Relaxed structures: SrCa5Se6

Films of SrCa5Se6 with (010) faces were cut to different thicknesses. Each has the bulk's composition, and bare surfaces. Indices refer to the conventional cell of the ordered crystal (C2/m). On the cubic axes of the simpler crystal in which Ca and Sr aren't told apart, (010) is of the type {110}. The in-plane lattice was held at the bulk's, and all atoms relaxed.

SrCa5Se6 (C2/m), relaxed in r2SCAN+D3(BJ):
{"group": "C2/m", "cell": {"a": 7.295, "b": 12.634, "c": 7.293, "beta": 109.49}, "sites": [["Ca", "2d", 0, 0.5, 0.5], ["Ca", "4g", 0, 0.333, 0], ["Ca", "4h", 0, 0.1657, 0.5], ["Se", "4i", 0.244, 0.5, 0.2548], ["Se", "8j", 0.2446, 0.3295, 0.7458], ["Sr", "2a", 0, 0, 0]]}

The (010) surface of SrCa5Se6 (C2/m), 6.3 Å film, relaxed in HSE06:
12
Lattice="7.3474 0.0002 0 -2.4518 6.9279 0 0 0 17.2861" pbc="T T F"
Se 4.863 1.683 6.472
Se 0.032 5.245 6.472
Ca 0 0 6.685
Ca 2.448 3.464 6.685
Ca 3.674 0 8.643
Se 1.267 1.701 8.643
Sr -1.226 3.464 8.643
Se 3.628 5.227 8.643
Ca 0 0 10.601
Ca 2.448 3.464 10.601
Se 4.863 1.683 10.814
Se 0.032 5.245 10.814

The (010) surface of SrCa5Se6 (C2/m), 6.3 Å film, relaxed in PBEsol:
12
Lattice="7.2573 0.0001 0 -2.4219 6.8427 0 0 0 17.2861" pbc="T T F"
Se 4.801 1.659 6.492
Se 0.034 5.184 6.492
Ca 0 0 6.699
Ca 2.418 3.421 6.699
Ca 3.629 0 8.643
Se 1.254 1.679 8.643
Sr -1.211 3.421 8.643
Se 3.582 5.164 8.643
Ca 0 0 10.587
Ca 2.418 3.421 10.587
Se 4.801 1.659 10.795
Se 0.034 5.184 10.795

The (010) surface of SrCa5Se6 (C2/m), 6.3 Å film, relaxed in r2SCAN:
12
Lattice="7.3402 0.0001 0 -2.4495 6.9213 0 0 0 17.2861" pbc="T T F"
Se 4.857 1.68 6.475
Se 0.033 5.241 6.475
Ca 0 0 6.683
Ca 2.445 3.461 6.683
Ca 3.67 0 8.643
Se 1.268 1.698 8.643
Sr -1.225 3.461 8.643
Se 3.623 5.223 8.643
Ca 0 0 10.603
Ca 2.445 3.461 10.603
Se 4.857 1.68 10.811
Se 0.033 5.241 10.811

The (010) surface of SrCa5Se6 (C2/m), 6.3 Å film, relaxed in r2SCAN+D3(BJ):
12
Lattice="7.2932 0.0001 0 -2.4338 6.8767 0 0 0 17.2861" pbc="T T F"
Se 4.826 1.67 6.47
Se 0.033 5.207 6.47
Ca 0 0 6.678
Ca 2.43 3.438 6.678
Ca 3.647 0 8.643
Se 1.261 1.687 8.643
Sr -1.217 3.438 8.643
Se 3.599 5.19 8.643
Ca 0 0 10.608
Ca 2.43 3.438 10.608
Se 4.826 1.67 10.816
Se 0.033 5.207 10.816

The (010) surface of SrCa5Se6 (C2/m), 12.6 Å film, relaxed in HSE06:
24
Lattice="7.3474 0.0002 0 -2.4518 6.9279 0 0 0 23.5722" pbc="T T F"
Se 4.863 1.685 6.411
Se 0.033 5.243 6.411
Ca 0 0 6.704
Ca 2.448 3.464 6.705
Ca 3.674 0 8.461
Sr -1.226 3.464 8.488
Se 1.271 1.697 8.611
Se 3.625 5.231 8.611
Ca 0 0 10.807
Se 4.885 1.702 10.754
Ca 2.448 3.464 10.792
Se 0.011 5.226 10.754
Ca 3.674 0 12.781
Se 1.237 1.762 12.818
Ca -1.226 3.464 12.765
Se 3.659 5.166 12.818
Se 4.851 1.767 14.961
Se 0.045 5.161 14.961
Sr 0 0 15.084
Ca 2.448 3.464 15.112
Ca 3.674 0 16.868
Ca -1.226 3.464 16.868
Se 1.258 1.78 17.161
Se 3.637 5.149 17.161

The (010) surface of SrCa5Se6 (C2/m), 12.6 Å film, relaxed in PBEsol:
24
Lattice="7.2573 0.0001 0 -2.4219 6.8427 0 0 0 23.5722" pbc="T T F"
Se 4.8 1.659 6.475
Se 0.036 5.184 6.475
Ca 0 0 6.756
Ca 2.418 3.421 6.757
Ca 3.629 0 8.518
Sr -1.211 3.421 8.535
Se 1.256 1.675 8.654
Se 3.58 5.168 8.654
Ca 0 0 10.815
Se 4.823 1.679 10.767
Ca 2.418 3.421 10.796
Se 0.012 5.163 10.767
Ca 3.629 0 12.776
Se 1.223 1.742 12.805
Ca -1.211 3.421 12.757
Se 3.612 5.101 12.805
Se 4.791 1.746 14.918
Se 0.045 5.096 14.918
Sr 0 0 15.038
Ca 2.418 3.421 15.054
Ca 3.629 0 16.815
Ca -1.211 3.421 16.816
Se 1.247 1.762 17.098
Se 3.589 5.08 17.098

The (010) surface of SrCa5Se6 (C2/m), 12.6 Å film, relaxed in r2SCAN:
24
Lattice="7.3402 0.0001 0 -2.4495 6.9213 0 0 0 23.5722" pbc="T T F"
Se 4.857 1.681 6.42
Se 0.034 5.24 6.42
Ca 0 0 6.704
Ca 2.445 3.461 6.704
Ca 3.67 0 8.469
Sr -1.225 3.461 8.496
Se 1.271 1.695 8.613
Se 3.62 5.227 8.613
Ca 0 0 10.804
Se 4.879 1.699 10.759
Ca 2.445 3.461 10.788
Se 0.011 5.222 10.759
Ca 3.67 0 12.784
Se 1.236 1.761 12.814
Ca -1.225 3.461 12.768
Se 3.655 5.16 12.814
Se 4.845 1.766 14.959
Se 0.046 5.155 14.959
Sr 0 0 15.076
Ca 2.445 3.461 15.103
Ca 3.67 0 16.868
Ca -1.225 3.461 16.869
Se 1.259 1.78 17.153
Se 3.632 5.142 17.153

The (010) surface of SrCa5Se6 (C2/m), 12.6 Å film, relaxed in r2SCAN+D3(BJ):
24
Lattice="7.2932 0.0001 0 -2.4338 6.8767 0 0 0 23.5722" pbc="T T F"
Se 4.825 1.67 6.432
Se 0.034 5.207 6.432
Ca 0 0 6.716
Ca 2.43 3.438 6.716
Ca 3.647 0 8.493
Sr -1.217 3.438 8.514
Se 1.263 1.683 8.633
Se 3.597 5.194 8.633
Ca 0 0 10.807
Se 4.847 1.688 10.762
Ca 2.43 3.438 10.789
Se 0.012 5.189 10.762
Ca 3.647 0 12.783
Se 1.229 1.751 12.81
Ca -1.217 3.438 12.765
Se 3.63 5.126 12.81
Se 4.814 1.755 14.939
Se 0.046 5.121 14.939
Sr 0 0 15.058
Ca 2.43 3.438 15.079
Ca 3.647 0 16.856
Ca -1.217 3.438 16.857
Se 1.251 1.769 17.14
Se 3.608 5.108 17.14

The (010) surface of SrCa5Se6 (C2/m), 18.9 Å film, relaxed in HSE06:
36
Lattice="7.3474 0.0002 0 -2.4518 6.9279 0 0 0 29.8583" pbc="T T F"
Se 4.863 1.685 6.377
Se 0.033 5.243 6.377
Ca 0 0 6.657
Ca 2.448 3.464 6.657
Ca 3.674 0 8.435
Sr -1.226 3.464 8.462
Se 1.27 1.698 8.566
Se 3.625 5.231 8.566
Ca 0 0 10.738
Se 4.885 1.699 10.723
Ca 2.448 3.464 10.723
Se 0.011 5.229 10.723
Ca 3.674 0 12.796
Se 1.24 1.766 12.764
Ca -1.226 3.464 12.783
Se 3.655 5.162 12.764
Sr 0 0 14.929
Se 4.847 1.772 14.929
Ca 2.448 3.464 14.929
Se 0.048 5.156 14.929
Ca 3.674 0 17.062
Se 1.24 1.766 17.094
Ca -1.226 3.464 17.075
Se 3.655 5.162 17.094
Ca 0 0 19.12
Se 4.885 1.699 19.135
Ca 2.448 3.464 19.135
Se 0.011 5.229 19.135
Se 1.27 1.698 21.293
Se 3.625 5.231 21.293
Ca 3.674 0 21.423
Sr -1.226 3.464 21.396
Ca 0 0 23.201
Ca 2.448 3.464 23.201
Se 4.863 1.685 23.482
Se 0.033 5.243 23.482

The (010) surface of SrCa5Se6 (C2/m), 18.9 Å film, relaxed in PBEsol:
36
Lattice="7.2573 0.0001 0 -2.4219 6.8427 0 0 0 29.8583" pbc="T T F"
Se 4.8 1.659 6.478
Se 0.036 5.183 6.478
Ca 0 0 6.747
Ca 2.418 3.421 6.748
Ca 3.629 0 8.53
Sr -1.211 3.421 8.547
Se 1.255 1.675 8.647
Se 3.58 5.168 8.647
Ca 0 0 10.787
Se 4.823 1.677 10.776
Ca 2.418 3.421 10.768
Se 0.012 5.166 10.776
Ca 3.629 0 12.828
Se 1.227 1.746 12.789
Ca -1.211 3.421 12.81
Se 3.608 5.097 12.789
Sr 0 0 14.929
Se 4.788 1.752 14.929
Ca 2.418 3.421 14.929
Se 0.047 5.09 14.929
Ca 3.629 0 17.03
Ca -1.211 3.421 17.048
Se 1.227 1.746 17.069
Se 3.608 5.097 17.069
Ca 0 0 19.071
Se 4.823 1.677 19.083
Ca 2.418 3.421 19.09
Se 0.012 5.166 19.083
Se 1.255 1.675 21.211
Se 3.58 5.168 21.211
Ca 3.629 0 21.328
Sr -1.211 3.421 21.312
Ca 0 0 23.112
Ca 2.418 3.421 23.11
Se 4.8 1.659 23.381
Se 0.036 5.183 23.381

The (010) surface of SrCa5Se6 (C2/m), 18.9 Å film, relaxed in r2SCAN:
36
Lattice="7.3402 0.0001 0 -2.4495 6.9213 0 0 0 29.8583" pbc="T T F"
Se 4.857 1.681 6.387
Se 0.034 5.24 6.387
Ca 0 0 6.659
Ca 2.445 3.461 6.66
Ca 3.67 0 8.446
Sr -1.225 3.461 8.472
Se 1.27 1.695 8.571
Se 3.62 5.227 8.571
Ca 0 0 10.74
Se 4.88 1.697 10.729
Ca 2.445 3.461 10.724
Se 0.011 5.225 10.729
Ca 3.67 0 12.8
Se 1.24 1.765 12.764
Ca -1.225 3.461 12.786
Se 3.651 5.156 12.764
Sr 0 0 14.929
Se 4.841 1.772 14.929
Ca 2.445 3.461 14.929
Se 0.05 5.15 14.929
Ca 3.67 0 17.059
Se 1.24 1.765 17.094
Ca -1.225 3.461 17.072
Se 3.651 5.156 17.094
Ca 0 0 19.118
Se 4.88 1.697 19.129
Ca 2.445 3.461 19.134
Se 0.011 5.225 19.129
Se 1.27 1.695 21.287
Se 3.62 5.227 21.287
Ca 3.67 0 21.412
Sr -1.225 3.461 21.386
Ca 0 0 23.199
Ca 2.445 3.461 23.199
Se 4.857 1.681 23.471
Se 0.034 5.24 23.471

The (010) surface of SrCa5Se6 (C2/m), 18.9 Å film, relaxed in r2SCAN+D3(BJ):
36
Lattice="7.2932 0.0001 0 -2.4338 6.8767 0 0 0 29.8583" pbc="T T F"
Se 4.825 1.67 6.42
Se 0.034 5.207 6.42
Ca 0 0 6.691
Ca 2.43 3.438 6.692
Ca 3.647 0 8.489
Sr -1.217 3.438 8.509
Se 1.262 1.683 8.61
Se 3.597 5.194 8.61
Ca 2.43 3.438 10.745
Ca 0 0 10.763
Se 4.847 1.685 10.753
Se 0.012 5.191 10.753
Ca 3.647 0 12.816
Se 1.233 1.754 12.778
Ca -1.217 3.438 12.799
Se 3.627 5.122 12.778
Sr 0 0 14.929
Se 4.811 1.761 14.929
Ca 2.43 3.438 14.929
Se 0.049 5.116 14.929
Ca 3.647 0 17.042
Se 1.233 1.754 17.081
Ca -1.217 3.438 17.059
Se 3.627 5.122 17.081
Ca 0 0 19.095
Se 4.847 1.685 19.105
Ca 2.43 3.438 19.113
Se 0.012 5.191 19.105
Se 1.262 1.683 21.248
Se 3.597 5.194 21.248
Sr -1.217 3.438 21.349
Ca 3.647 0 21.369
Ca 0 0 23.167
Ca 2.43 3.438 23.167
Se 4.825 1.67 23.438
Se 0.034 5.207 23.438
